Relaxed structures: CaAl4

In CaAl4, every Al atom was replaced by Zn or Sn. Each began in the structure of CaAl4, and the atoms and the lattice relaxed within its symmetry.

CaAl4 (I4/mmm), relaxed in PBEsol+D3 (GPAW):
{"group": "I4/mmm", "cell": {"a": 4.275, "c": 11.213}, "sites": [["Al", "4d", 0, 0.5, 0.25], ["Al", "4e", 0, 0, 0.3872], ["Ca", "2a", 0, 0, 0]]}

CaAl4 (I4/mmm), relaxed in LAK (VASP):
{"group": "I4/mmm", "cell": {"a": 4.319, "c": 11.188}, "sites": [["Al", "4d", 0, 0.5, 0.25], ["Al", "4e", 0, 0, 0.3863], ["Ca", "2a", 0, 0, 0]]}

CaAl4 (I4/mmm), relaxed in MS1 (VASP):
{"group": "I4/mmm", "cell": {"a": 4.37, "c": 11.194}, "sites": [["Al", "4d", 0, 0.5, 0.25], ["Al", "4e", 0, 0, 0.3856], ["Ca", "2a", 0, 0, 0]]}

CaAl4 (I4/mmm), relaxed in LDA (SIESTA):
{"group": "I4/mmm", "cell": {"a": 4.231, "c": 11.189}, "sites": [["Al", "4d", 0, 0.5, 0.25], ["Al", "4e", 0, 0, 0.3882], ["Ca", "2a", 0, 0, 0]]}

CaZn4 (I4/mmm), relaxed in PBEsol (our DFT code):
{"group": "I4/mmm", "cell": {"a": 4.072, "c": 10.899}, "sites": [["Ca", "2a", 0, 0, 0], ["Zn", "4d", 0, 0.5, 0.25], ["Zn", "4e", 0, 0, 0.3873]]}

CaZn4 (I4/mmm), relaxed in PBEsol+D3 (GPAW):
{"group": "I4/mmm", "cell": {"a": 4.004, "c": 10.854}, "sites": [["Ca", "2a", 0, 0, 0], ["Zn", "4d", 0, 0.5, 0.25], ["Zn", "4e", 0, 0, 0.3882]]}

CaZn4 (I4/mmm), relaxed in LAK (VASP):
{"group": "I4/mmm", "cell": {"a": 4.161, "c": 11.255}, "sites": [["Ca", "2a", 0, 0, 0], ["Zn", "4d", 0, 0.5, 0.25], ["Zn", "4e", 0, 0, 0.3883]]}

CaZn4 (I4/mmm), relaxed in MS1 (VASP):
{"group": "I4/mmm", "cell": {"a": 4.123, "c": 10.888}, "sites": [["Ca", "2a", 0, 0, 0], ["Zn", "4d", 0, 0.5, 0.25], ["Zn", "4e", 0, 0, 0.3875]]}

CaZn4 (I4/mmm), relaxed in HSE06 (our DFT code):
{"group": "I4/mmm", "cell": {"a": 4.243, "c": 10.856}, "sites": [["Ca", "2a", 0, 0, 0], ["Zn", "4d", 0, 0.5, 0.25], ["Zn", "4e", 0, 0, 0.3845]]}

CaZn4 (I4/mmm), relaxed in LDA (SIESTA):
{"group": "I4/mmm", "cell": {"a": 3.991, "c": 10.685}, "sites": [["Ca", "2a", 0, 0, 0], ["Zn", "4d", 0, 0.5, 0.25], ["Zn", "4e", 0, 0, 0.3869]]}

CaSn4 (I4/mmm), unstable to distortion according to a learned potential, relaxed in PBEsol (our DFT code):
{"group": "I4/mmm", "cell": {"a": 4.486, "c": 14.708}, "sites": [["Ca", "2a", 0, 0, 0], ["Sn", "4d", 0, 0.5, 0.25], ["Sn", "4e", 0, 0, 0.4021]]}

CaSn4 (I4/mmm), unstable to distortion according to a learned potential, relaxed in PBEsol+D3 (GPAW):
{"group": "I4/mmm", "cell": {"a": 4.444, "c": 14.654}, "sites": [["Ca", "2a", 0, 0, 0], ["Sn", "4d", 0, 0.5, 0.25], ["Sn", "4e", 0, 0, 0.4024]]}

CaSn4 (I4/mmm), unstable to distortion according to a learned potential, relaxed in LAK (VASP):
{"group": "I4/mmm", "cell": {"a": 4.636, "c": 15.144}, "sites": [["Ca", "2a", 0, 0, 0], ["Sn", "4d", 0, 0.5, 0.25], ["Sn", "4e", 0, 0, 0.4021]]}

CaSn4 (I4/mmm), unstable to distortion according to a learned potential, relaxed in MS1 (VASP):
{"group": "I4/mmm", "cell": {"a": 4.539, "c": 14.661}, "sites": [["Ca", "2a", 0, 0, 0], ["Sn", "4d", 0, 0.5, 0.25], ["Sn", "4e", 0, 0, 0.4009]]}

CaSn4 (I4/mmm), unstable to distortion according to a learned potential, relaxed in HSE06 (our DFT code):
{"group": "I4/mmm", "cell": {"a": 4.562, "c": 14.684}, "sites": [["Ca", "2a", 0, 0, 0], ["Sn", "4d", 0, 0.5, 0.25], ["Sn", "4e", 0, 0, 0.401]]}

CaSn4 (I4/mmm), unstable to distortion according to a learned potential, relaxed in LDA (SIESTA):
{"group": "I4/mmm", "cell": {"a": 4.414, "c": 14.843}, "sites": [["Ca", "2a", 0, 0, 0], ["Sn", "4d", 0, 0.5, 0.25], ["Sn", "4e", 0, 0, 0.4035]]}

CaZn4 (I4/mmm), held on the lattice of CaAl4, relaxed in r2SCAN (our DFT code):
{"group": "I4/mmm", "cell": {"a": 4.331, "c": 11.197}, "sites": [["Ca", "2a", 0, 0, 0], ["Zn", "4d", 0, 0.5, 0.25], ["Zn", "4e", 0, 0, 0.3833]]}

CaZn4 (I4/mmm), held on the lattice of CaAl4, relaxed in PBEsol (our DFT code):
{"group": "I4/mmm", "cell": {"a": 4.294, "c": 11.218}, "sites": [["Ca", "2a", 0, 0, 0], ["Zn", "4d", 0, 0.5, 0.25], ["Zn", "4e", 0, 0, 0.3847]]}

CaZn4 (I4/mmm), held on the lattice of CaAl4, relaxed in PBEsol+D3 (GPAW):
{"group": "I4/mmm", "cell": {"a": 4.274, "c": 11.214}, "sites": [["Ca", "2a", 0, 0, 0], ["Zn", "4d", 0, 0.5, 0.25], ["Zn", "4e", 0, 0, 0.3845]]}

CaZn4 (I4/mmm), held on the lattice of CaAl4, relaxed in LAK (VASP):
{"group": "I4/mmm", "cell": {"a": 4.319, "c": 11.187}, "sites": [["Ca", "2a", 0, 0, 0], ["Zn", "4d", 0, 0.5, 0.25], ["Zn", "4e", 0, 0, 0.3857]]}

CaZn4 (I4/mmm), held on the lattice of CaAl4, relaxed in HSE06 (our DFT code):
{"group": "I4/mmm", "cell": {"a": 4.341, "c": 11.212}, "sites": [["Ca", "2a", 0, 0, 0], ["Zn", "4d", 0, 0.5, 0.25], ["Zn", "4e", 0, 0, 0.3845]]}

CaZn4 (I4/mmm), held on the lattice of CaAl4, relaxed in LDA (SIESTA):
{"group": "I4/mmm", "cell": {"a": 4.231, "c": 11.189}, "sites": [["Ca", "2a", 0, 0, 0], ["Zn", "4d", 0, 0.5, 0.25], ["Zn", "4e", 0, 0, 0.3847]]}
